Relaxed structures: MnGa4

Shear strain was applied to MnGa4 between [110] and [001]. The strain is the decrease of the right angle between them, in hundredths of a radian. Only the atoms relaxed in the strained cells.

MnGa4 (Im-3m), spin-polarized, not the ground state, relaxed in r2SCAN (our DFT code):
{"group": "Im-3m", "cell": {"a": 5.547}, "sites": [["Ga", "8c", 0.25, 0.25, 0.25], ["Mn", "2a", 0, 0, 0]]}

MnGa4 (Im-3m), spin-polarized, not the ground state, relaxed in rVV10 (our DFT code):
{"group": "Im-3m", "cell": {"a": 5.638}, "sites": [["Ga", "8c", 0.25, 0.25, 0.25], ["Mn", "2a", 0, 0, 0]]}

MnGa4 (Im-3m), spin-polarized, not the ground state, relaxed in r2SCAN+rVV10 (our DFT code):
{"group": "Im-3m", "cell": {"a": 5.528}, "sites": [["Ga", "8c", 0.25, 0.25, 0.25], ["Mn", "2a", 0, 0, 0]]}

MnGa4 (Im-3m), spin-polarized, not the ground state, relaxed in HSE06 (our DFT code):
{"group": "Im-3m", "cell": {"a": 5.585}, "sites": [["Ga", "8c", 0.25, 0.25, 0.25], ["Mn", "2a", 0, 0, 0]]}

MnGa4 (Im-3m), spin-polarized, not the ground state, relaxed in HISS (our DFT code) (doubtful):
{"group": "Im-3m", "cell": {"a": 5.713}, "sites": [["Ga", "8c", 0.25, 0.25, 0.25], ["Mn", "2a", 0, 0, 0]]}

MnGa4 (Im-3m), +1.5% shear strain between [110] and [001], spin-polarized, not the ground state, relaxed in r2SCAN (our DFT code):
{"group": "C2/m", "cell": {"a": 5.547, "b": 7.845, "c": 4.77, "beta": 124.69}, "sites": [["Ga", "2c", 0, 0, 0.5], ["Ga", "2d", 0, 0.5, 0.5], ["Ga", "4e", 0.25, 0.25, 0], ["Mn", "2a", 0, 0, 0]]}

MnGa4 (Im-3m), +1.5% shear strain between [110] and [001], spin-polarized, not the ground state, relaxed in PBEsol (ABINIT):
{"group": "C2/m", "cell": {"a": 5.516, "b": 7.8, "c": 4.743, "beta": 124.69}, "sites": [["Ga", "2c", 0, 0, 0.5], ["Ga", "2d", 0, 0.5, 0.5], ["Ga", "4e", 0.25, 0.25, 0], ["Mn", "2a", 0, 0, 0]]}

MnGa4 (Im-3m), +1.5% shear strain between [110] and [001], spin-polarized, not the ground state, relaxed in rVV10 (our DFT code):
{"group": "C2/m", "cell": {"a": 5.639, "b": 7.974, "c": 4.848, "beta": 124.69}, "sites": [["Ga", "2c", 0, 0, 0.5], ["Ga", "2d", 0, 0.5, 0.5], ["Ga", "4e", 0.25, 0.25, 0], ["Mn", "2a", 0, 0, 0]]}

MnGa4 (Im-3m), +1.5% shear strain between [110] and [001], spin-polarized, not the ground state, relaxed in r2SCAN+rVV10 (our DFT code):
{"group": "C2/m", "cell": {"a": 5.528, "b": 7.818, "c": 4.753, "beta": 124.69}, "sites": [["Ga", "2c", 0, 0, 0.5], ["Ga", "2d", 0, 0.5, 0.5], ["Ga", "4e", 0.25, 0.25, 0], ["Mn", "2a", 0, 0, 0]]}

MnGa4 (Im-3m), +1.5% shear strain between [110] and [001], spin-polarized, not the ground state, relaxed in HSE06 (our DFT code):
{"group": "C2/m", "cell": {"a": 5.585, "b": 7.898, "c": 4.802, "beta": 124.69}, "sites": [["Ga", "2c", 0, 0, 0.5], ["Ga", "2d", 0, 0.5, 0.5], ["Ga", "4e", 0.25, 0.25, 0], ["Mn", "2a", 0, 0, 0]]}

MnGa4 (Im-3m), +1.5% shear strain between [110] and [001], spin-polarized, not the ground state, relaxed in HISS (our DFT code) (doubtful):
{"group": "C2/m", "cell": {"a": 5.713, "b": 8.08, "c": 4.913, "beta": 124.69}, "sites": [["Ga", "2c", 0, 0, 0.5], ["Ga", "2d", 0, 0.5, 0.5], ["Ga", "4e", 0.25, 0.25, 0], ["Mn", "2a", 0, 0, 0]]}

MnGa4 (Im-3m), +3% shear strain between [110] and [001], spin-polarized, not the ground state, relaxed in r2SCAN (our DFT code):
{"group": "C2/m", "cell": {"a": 5.548, "b": 7.845, "c": 4.736, "beta": 124.11}, "sites": [["Ga", "2c", 0, 0, 0.5], ["Ga", "2d", 0, 0.5, 0.5], ["Ga", "4e", 0.25, 0.25, 0], ["Mn", "2a", 0, 0, 0]]}

MnGa4 (Im-3m), +3% shear strain between [110] and [001], spin-polarized, not the ground state, relaxed in PBEsol (ABINIT):
{"group": "C2/m", "cell": {"a": 5.516, "b": 7.8, "c": 4.709, "beta": 124.11}, "sites": [["Ga", "2c", 0, 0, 0.5], ["Ga", "2d", 0, 0.5, 0.5], ["Ga", "4e", 0.25, 0.25, 0], ["Mn", "2a", 0, 0, 0]]}

MnGa4 (Im-3m), +3% shear strain between [110] and [001], spin-polarized, not the ground state, relaxed in rVV10 (our DFT code):
{"group": "C2/m", "cell": {"a": 5.639, "b": 7.974, "c": 4.814, "beta": 124.11}, "sites": [["Ga", "2c", 0, 0, 0.5], ["Ga", "2d", 0, 0.5, 0.5], ["Ga", "4e", 0.25, 0.25, 0], ["Mn", "2a", 0, 0, 0]]}

MnGa4 (Im-3m), +3% shear strain between [110] and [001], spin-polarized, not the ground state, relaxed in r2SCAN+rVV10 (our DFT code):
{"group": "C2/m", "cell": {"a": 5.528, "b": 7.818, "c": 4.72, "beta": 124.11}, "sites": [["Ga", "2c", 0, 0, 0.5], ["Ga", "2d", 0, 0.5, 0.5], ["Ga", "4e", 0.25, 0.25, 0], ["Mn", "2a", 0, 0, 0]]}

MnGa4 (Im-3m), +3% shear strain between [110] and [001], spin-polarized, not the ground state, relaxed in HSE06 (our DFT code):
{"group": "C2/m", "cell": {"a": 5.586, "b": 7.898, "c": 4.768, "beta": 124.11}, "sites": [["Ga", "2c", 0, 0, 0.5], ["Ga", "2d", 0, 0.5, 0.5], ["Ga", "4e", 0.25, 0.25, 0], ["Mn", "2a", 0, 0, 0]]}

MnGa4 (Im-3m), +3% shear strain between [110] and [001], spin-polarized, not the ground state, relaxed in HISS (our DFT code) (doubtful):
{"group": "C2/m", "cell": {"a": 5.714, "b": 8.08, "c": 4.878, "beta": 124.11}, "sites": [["Ga", "2c", 0, 0, 0.5], ["Ga", "2d", 0, 0.5, 0.5], ["Ga", "4e", 0.25, 0.25, 0], ["Mn", "2a", 0, 0, 0]]}

MnGa4 (Im-3m), +4.5% shear strain between [110] and [001], spin-polarized, not the ground state, relaxed in r2SCAN (our DFT code):
{"group": "C2/m", "cell": {"a": 5.549, "b": 7.845, "c": 4.702, "beta": 123.54}, "sites": [["Ga", "2c", 0, 0, 0.5], ["Ga", "2d", 0, 0.5, 0.5], ["Ga", "4e", 0.25, 0.25, 0], ["Mn", "2a", 0, 0, 0]]}

MnGa4 (Im-3m), +4.5% shear strain between [110] and [001], spin-polarized, not the ground state, relaxed in PBEsol (ABINIT):
{"group": "C2/m", "cell": {"a": 5.517, "b": 7.8, "c": 4.675, "beta": 123.54}, "sites": [["Ga", "2c", 0, 0, 0.5], ["Ga", "2d", 0, 0.5, 0.5], ["Ga", "4e", 0.25, 0.25, 0], ["Mn", "2a", 0, 0, 0]]}

MnGa4 (Im-3m), +4.5% shear strain between [110] and [001], spin-polarized, not the ground state, relaxed in rVV10 (our DFT code):
{"group": "C2/m", "cell": {"a": 5.64, "b": 7.974, "c": 4.78, "beta": 123.54}, "sites": [["Ga", "2c", 0, 0, 0.5], ["Ga", "2d", 0, 0.5, 0.5], ["Ga", "4e", 0.25, 0.25, 0], ["Mn", "2a", 0, 0, 0]]}

MnGa4 (Im-3m), +4.5% shear strain between [110] and [001], spin-polarized, not the ground state, relaxed in r2SCAN+rVV10 (our DFT code):
{"group": "C2/m", "cell": {"a": 5.529, "b": 7.818, "c": 4.686, "beta": 123.54}, "sites": [["Ga", "2c", 0, 0, 0.5], ["Ga", "2d", 0, 0.5, 0.5], ["Ga", "4e", 0.25, 0.25, 0], ["Mn", "2a", 0, 0, 0]]}

MnGa4 (Im-3m), +4.5% shear strain between [110] and [001], spin-polarized, not the ground state, relaxed in HSE06 (our DFT code):
{"group": "C2/m", "cell": {"a": 5.586, "b": 7.898, "c": 4.734, "beta": 123.54}, "sites": [["Ga", "2c", 0, 0, 0.5], ["Ga", "2d", 0, 0.5, 0.5], ["Ga", "4e", 0.25, 0.25, 0], ["Mn", "2a", 0, 0, 0]]}

MnGa4 (Im-3m), +4.5% shear strain between [110] and [001], spin-polarized, not the ground state, relaxed in HISS (our DFT code) (doubtful):
{"group": "C2/m", "cell": {"a": 5.715, "b": 8.08, "c": 4.843, "beta": 123.54}, "sites": [["Ga", "2c", 0, 0, 0.5], ["Ga", "2d", 0, 0.5, 0.5], ["Ga", "4e", 0.25, 0.25, 0], ["Mn", "2a", 0, 0, 0]]}
